Relaxed structures: AgZn4

Films of AgZn4 with (001) faces were cut to different thicknesses. Each has the bulk's composition, and bare surfaces. Indices refer to the conventional cell of the ordered crystal (Immm). On the tetragonal axes of the simpler crystal in which Zn and Ag aren't told apart, (001) is of the type {100}. The in-plane lattice was held at the bulk's, and all atoms relaxed.

AgZn4 (Immm), relaxed in PBEsol (VASP):
{"group": "Immm", "cell": {"a": 2.996, "b": 3.586, "c": 13.587}, "sites": [["Ag", "2a", 0, 0, 0], ["Zn", "4i", 0, 0, 0.2017], ["Zn", "4i", 0, 0, 0.3965]]}

The (001) surface of AgZn4 (Immm), 6.8 Å film, relaxed in r2SCAN (VASP):
5
Lattice="3.5978 0 0 0 3.0096 0 0 0 18.4807" pbc="T T F"
Zn 1.799 1.505 6.438
Zn 0 0 7.648
Ag 1.799 1.505 9.24
Zn 0 0 10.833
Zn 1.799 1.505 12.043

The (001) surface of AgZn4 (Immm), 6.8 Å film, relaxed in PBEsol (VASP):
5
Lattice="3.5863 0 0 0 2.9956 0 0 0 18.4807" pbc="T T F"
Zn 1.793 1.498 6.468
Zn 0 0 7.696
Ag 1.793 1.498 9.24
Zn 0 0 10.785
Zn 1.793 1.498 12.013

The (001) surface of AgZn4 (Immm), 13.6 Å film, relaxed in r2SCAN (VASP):
10
Lattice="3.5978 0 0 0 3.0096 0 0 0 25.2738" pbc="T T F"
Zn 1.799 1.505 6.456
Zn 0 0 7.563
Ag 1.799 1.505 9.214
Zn 0 0 10.626
Zn 1.799 1.505 11.967
Zn 0 0 13.307
Zn 1.799 1.505 14.648
Ag 0 0 16.06
Zn 1.799 1.505 17.711
Zn 0 0 18.818

The (001) surface of AgZn4 (Immm), 13.6 Å film, relaxed in PBEsol (VASP):
10
Lattice="3.5863 0 0 0 2.9956 0 0 0 25.2738" pbc="T T F"
Zn 1.793 1.498 6.507
Zn 0 0 7.648
Ag 1.793 1.498 9.246
Zn 0 0 10.634
Zn 1.793 1.498 11.974
Zn 0 0 13.3
Zn 1.793 1.498 14.64
Ag 0 0 16.028
Zn 1.793 1.498 17.626
Zn 0 0 18.767

The (001) surface of AgZn4 (Immm), 20.4 Å film, relaxed in r2SCAN (VASP):
15
Lattice="3.5978 0 0 0 3.0096 0 0 0 32.067" pbc="T T F"
Zn 1.799 1.505 6.444
Zn 0 0 7.567
Ag 1.799 1.505 9.201
Zn 0 0 10.58
Zn 1.799 1.505 11.946
Zn 0 0 13.28
Zn 1.799 1.505 14.602
Ag 0 0 16.033
Zn 1.799 1.505 17.465
Zn 0 0 18.787
Zn 1.799 1.505 20.121
Zn 0 0 21.487
Ag 1.799 1.505 22.866
Zn 0 0 24.5
Zn 1.799 1.505 25.622

The (001) surface of AgZn4 (Immm), 20.4 Å film, relaxed in PBEsol (VASP):
15
Lattice="3.5863 0 0 0 2.9956 0 0 0 32.067" pbc="T T F"
Zn 1.793 1.498 6.526
Zn 0 0 7.678
Ag 1.793 1.498 9.267
Zn 0 0 10.625
Zn 1.793 1.498 11.987
Zn 0 0 13.309
Zn 1.793 1.498 14.623
Ag 0 0 16.033
Zn 1.793 1.498 17.444
Zn 0 0 18.758
Zn 1.793 1.498 20.08
Zn 0 0 21.442
Ag 1.793 1.498 22.8
Zn 0 0 24.389
Zn 1.793 1.498 25.541
